Relaxed structures: Al2Ge2O7

Films of Al2Ge2O7 with (001) faces were cut to different thicknesses. Each has the bulk's composition, and bare surfaces. The in-plane lattice was held at the bulk's, and all atoms relaxed.

Al2Ge2O7 (C2/c), relaxed in PBEsol (Quantum ESPRESSO):
{"group": "C2/c", "cell": {"a": 7.187, "b": 7.769, "c": 9.741, "beta": 110.58}, "sites": [["Al", "8f", 0.1707, 0.4234, 0.4785], ["Ge", "8f", 0.2399, 0.2484, 0.7944], ["O", "4e", 0, 0.1631, 0.75], ["O", "8f", 0.1013, 0.4177, 0.1028], ["O", "8f", 0.2104, 0.228, 0.3715], ["O", "8f", 0.2115, 0.0682, 0.1017]]}

The (001) surface of Al2Ge2O7 (C2/c), 4.6 Å film, relaxed in PBEsol (Quantum ESPRESSO):
11
Lattice="5.2919 0.0018 0 -0.4127 5.2757 0 0 0 17.1689" pbc="T T F"
O 4.916 0.598 6.931
O 3.889 3.088 6.912
Al -0.22 4.293 7.051
O 1.294 3.963 7.744
Ge 4.068 1.701 7.965
O 2.513 1.179 8.584
Ge 1.701 4.863 9.204
O 4.933 2.177 9.425
Al 4.485 3.661 10.118
O 2.867 4.104 10.238
O 0.304 4.933 10.256

The (001) surface of Al2Ge2O7 (C2/c), 4.6 Å film, relaxed in PBE (CP2K):
11
Lattice="5.35 0.0173 0 -0.4019 5.3349 0 0 0 17.1689" pbc="T T F"
O 3.971 3.115 6.879
O 4.938 0.579 6.954
Al -0.217 4.325 7.05
O 1.312 4.033 7.734
Ge 4.102 1.731 7.964
O 2.523 1.219 8.584
Ge 1.734 4.939 9.205
O 4.972 2.222 9.435
Al 4.561 3.724 10.119
O 2.948 4.196 10.215
O 0.344 4.962 10.29

The (001) surface of Al2Ge2O7 (C2/c), 9.1 Å film, relaxed in PBEsol (Quantum ESPRESSO):
22
Lattice="5.2919 0.0018 0 -0.4127 5.2757 0 0 0 21.7268" pbc="T T F"
O 5.14 1.097 7.073
O 1.175 3.883 7.547
O 3.762 3.673 7.644
Al -0.178 4.876 7.862
Ge 4.174 1.987 8.184
O 2.764 0.956 8.496
Ge 2.363 4.446 8.657
O 4.954 2.397 9.712
O -0.199 5.103 9.657
O 2.643 3.817 10.225
Al 4.335 3.842 10.804
Al 0.319 1.193 10.923
O 2.011 1.217 11.502
O 4.992 2.639 12.015
O 4.441 5.207 12.07
Ge 2.291 0.588 13.07
O 1.891 4.078 13.231
Ge 0.48 3.047 13.543
Al 4.833 0.159 13.864
O 0.892 1.361 14.082
O 3.479 1.151 14.179
O 4.806 3.94 14.654

The (001) surface of Al2Ge2O7 (C2/c), 9.1 Å film, relaxed in PBE (CP2K):
22
Lattice="5.35 0.0173 0 -0.4019 5.3349 0 0 0 21.7268" pbc="T T F"
O 5.244 1.105 7.058
O 1.237 3.955 7.527
O 3.864 3.728 7.611
Al -0.133 4.922 7.851
Ge 4.263 2.015 8.155
O 2.829 0.989 8.466
Ge 2.441 4.519 8.629
O 5.029 2.435 9.708
O -0.179 5.157 9.654
O 2.713 3.885 10.209
Al 4.408 3.904 10.799
Al 0.313 1.201 10.928
O 2.007 1.221 11.518
O 5.041 2.688 12.019
O 4.498 5.284 12.073
Ge 2.279 0.586 13.098
O 1.892 4.117 13.261
Ge 0.457 3.091 13.571
Al 4.853 0.184 13.876
O 0.856 1.378 14.116
O 3.483 1.151 14.2
O 4.827 4.018 14.669

The (001) surface of Al2Ge2O7 (C2/c), 13.7 Å film, relaxed in PBEsol (Quantum ESPRESSO):
33
Lattice="5.2919 0.0018 0 -0.4127 5.2757 0 0 0 26.2847" pbc="T T F"
O 5.179 1.092 7.083
O 1.211 3.892 7.483
O 3.812 3.661 7.651
Al -0.135 4.872 7.87
Ge 4.219 1.976 8.2
O 2.818 0.94 8.531
Ge 2.382 4.426 8.622
O 5.011 2.381 9.728
O -0.082 5.091 9.667
O 2.673 3.735 10.163
Al 4.364 3.838 10.741
Al 0.35 1.226 10.994
O 1.96 1.151 11.669
O 4.559 0.032 11.877
O 5.024 2.754 12.053
Ge 2.999 0.275 12.708
O 2.059 3.932 13.142
Ge 0.486 3.28 13.577
O 3.466 1.069 14.232
O 0.851 1.744 14.408
O 4.824 4.249 14.616
Al 5.036 0.572 15.29
Al 2.334 1.642 15.543
O 2.304 3.335 16.122
O 1.149 0.7 16.618
O 3.836 1.111 16.556
Ge 1.593 3.572 17.663
O -0.19 3.408 17.754
Ge 4.178 1.933 18.084
Al 1.363 0.77 18.415
O 2.467 2.206 18.634
O 2.033 4.781 18.801
O 5.135 1.045 19.202

The (001) surface of Al2Ge2O7 (C2/c), 13.7 Å film, relaxed in PBE (CP2K):
33
Lattice="5.35 0.0173 0 -0.4019 5.3349 0 0 0 26.2847" pbc="T T F"
O -0.072 1.088 7.054
O 1.267 3.964 7.446
O 3.909 3.716 7.601
Al -0.094 4.921 7.841
Ge 4.299 2.004 8.158
O 2.873 0.975 8.479
Ge 2.459 4.5 8.573
O -0.079 5.151 9.645
O 5.067 2.427 9.713
O 2.729 3.811 10.128
Al 4.423 3.911 10.721
Al 0.335 1.247 10.984
O 1.951 1.164 11.662
O 4.586 0.063 11.857
O 5.082 2.826 12.042
Ge 3.009 0.292 12.702
O 2.089 3.987 13.142
Ge 0.495 3.342 13.582
O 3.481 1.094 14.242
O 0.847 1.788 14.428
O 4.892 4.346 14.623
Al 5.085 0.615 15.3
Al 2.347 1.667 15.564
O 2.315 3.363 16.157
O 1.161 0.722 16.639
O 3.877 1.141 16.572
Ge 1.606 3.579 17.712
O -0.196 3.425 17.806
Ge 4.24 1.939 18.126
Al 1.389 0.755 18.444
O 2.502 2.194 18.684
O 2.048 4.808 18.839
O 5.212 1.034 19.231
